Computed properties of AuSnTeSe (R3m)

This crystal was built from AgSnTeSe (R3m; itself made from AgSnSe2 by substitution) by replacing Ag by Au.

How was it computed?
Structure relaxed by PBE in the program Quantum ESPRESSO. Relaxed separately: the machine-learned potential PET-OMat-S.

Computing times, on virtual CPUs of a shared server
Method | k-points | One run
PBE (Quantum ESPRESSO) | 10×10×10 | 1.7 min on 8 CPUs
PET-OMat-S | n/a | under 1 s on 1 CPU
One run is the wall time to compute the 4-atom cell from scratch, at fixed geometry with those k-points, plus any analysis of its bands, orbitals and charges, which differs between methods.

A machine-learned potential finds that this structure, once disturbed, distorts and gains at least 62 meV per atom. The density of states is a broadened average over interpolated bands, and can be 20% or more from the value at the Fermi level itself. The Fermi velocity is from interpolated bands, which at times puts it 10 to 20% too low.

What does the calculation predict?
Property | Method and value
Formation energy (eV/atom) | PBE gives −0.147, PET-OMat-S gives −0.162
Volume per atom (Å³) | PBE gives 25.53, PET-OMat-S gives 25.66
Bulk modulus (GPa) | PET-OMat-S gives 55
Density of states at E_F (states/eV per atom) | PBE gives 0.43
Highest phonon at Γ (cm⁻¹) | PET-OMat-S gives 133
Mean Fermi velocity (10⁵ m/s) | PBE gives 7.7

It has no band gap in PBE.

What is known of its stability?
At 0 K, local-orbital PBE in the program CP2K finds no imaginary vibration at the zone centre, though PET-OMat-S finds it unstable, with imaginary vibration in a supercell of 16 atoms (down to 39i cm⁻¹).

Where are the atoms?
data_AuSnTeSe
_symmetry_space_group_name_H-M 'R3m'
_symmetry_Int_Tables_number 160
_cell_length_a 4.209
_cell_length_b 4.209
_cell_length_c 19.961
_cell_angle_alpha 90
_cell_angle_beta 90
_cell_angle_gamma 120
loop_
_atom_site_label
_atom_site_fract_x
_atom_site_fract_y
_atom_site_fract_z
Se1 0 0 0.745
Au1 0 0 0.0029
Sn1 0 0 0.4946
Te1 0 0 0.2576